NbVC (P3m1)

The starting structure is that of Nb2C (P-3m1), with 1/2 of the Nb replaced by V in one ordered arrangement.

The geometry is from PBEsol (VASP, 520 eV cutoff) under symmetry constraints. Values from the machine-learned potential PET-OMat-S follow a separate relaxation.

Computing times, on virtual CPUs of a shared server
Method | k-points | One run
PBEsol (VASP) | 16×16×9 | 3.6 min on 1 CPU
PET-OMat-S | n/a | under 1 s on 1 CPU
One run is the wall time to compute the 3-atom cell from scratch, at fixed geometry with those k-points, plus any analysis of its bands, orbitals and charges, which differs between methods.

The density of states is a broadened average over interpolated bands, and can be 20% or more from the value at the Fermi level itself. The formation energy's elemental references include diamond-cubic C. The Fermi velocity is from interpolated bands, which at times puts it 10 to 20% too low.

Trigonal, P3m1 (No. 156), with a = 2.999 Å, c = 4.718 Å
C 1a (0, 0, 0.983)
V 1c (2/3, 1/3, 0.758)
Nb 1b (1/3, 2/3, 0.259)

Formation energy (eV/atom): PBEsol gives −0.486, PET-OMat-S gives −0.448
Volume per atom (Å³): PBEsol gives 12.25, PET-OMat-S gives 12.63
Bulk modulus (GPa): PET-OMat-S gives 207
Density of states at E_F (states/eV per atom): PBEsol gives 0.59
Mean Fermi velocity (10⁵ m/s): PBEsol gives 2.4

It has no band gap in PBEsol, and the states at the Fermi level are mainly V d and Nb d.

At 0 K, PET-OMat-S finds no imaginary vibration in a supercell of 24 atoms.